Relaxed structures: Ti8C5

Biaxial strain was applied to Ti8C5 in the (0001) plane. Positive strain is tensile. The atoms and the rest of the lattice relaxed, so that the only stress is the imposed one.

Ti8C5 (R-3m), +0.5% biaxial strain in the (0001) plane, relaxed in PBEsol:
{"group": "R-3m", "cell": {"a": 6.105, "c": 14.687}, "sites": [["C", "3a", 0, 0, 0], ["C", "3b", 0, 0, 0.5], ["C", "9d", 0, 0.5, 0.5], ["Ti", "6c", 0, 0, 0.2448], ["Ti", "18h", 0.0094, 0.5047, 0.7543]]}

Ti8C5 (R-3m), +1% biaxial strain in the (0001) plane, relaxed in PBEsol:
{"group": "R-3m", "cell": {"a": 6.136, "c": 14.646}, "sites": [["C", "3a", 0, 0, 0], ["C", "3b", 0, 0, 0.5], ["C", "9d", 0, 0.5, 0.5], ["Ti", "6c", 0, 0, 0.2448], ["Ti", "18h", 0.0099, 0.505, 0.7544]]}

Ti8C5 (R-3m), +1.5% biaxial strain in the (0001) plane, relaxed in PBEsol:
{"group": "R-3m", "cell": {"a": 6.166, "c": 14.605}, "sites": [["C", "3a", 0, 0, 0], ["C", "3b", 0, 0, 0.5], ["C", "9d", 0, 0.5, 0.5], ["Ti", "6c", 0, 0, 0.2449], ["Ti", "18h", 0.0105, 0.5052, 0.7545]]}

Ti8C5 (R-3m), +1.5% biaxial strain in the (0001) plane, other dimensions held, relaxed in PBEsol:
{"group": "R-3m", "cell": {"a": 6.166, "c": 14.728}, "sites": [["C", "3a", 0, 0, 0], ["C", "3b", 0, 0, 0.5], ["C", "9d", 0, 0.5, 0.5], ["Ti", "6c", 0, 0, 0.2443], ["Ti", "18h", 0.0106, 0.5053, 0.7547]]}
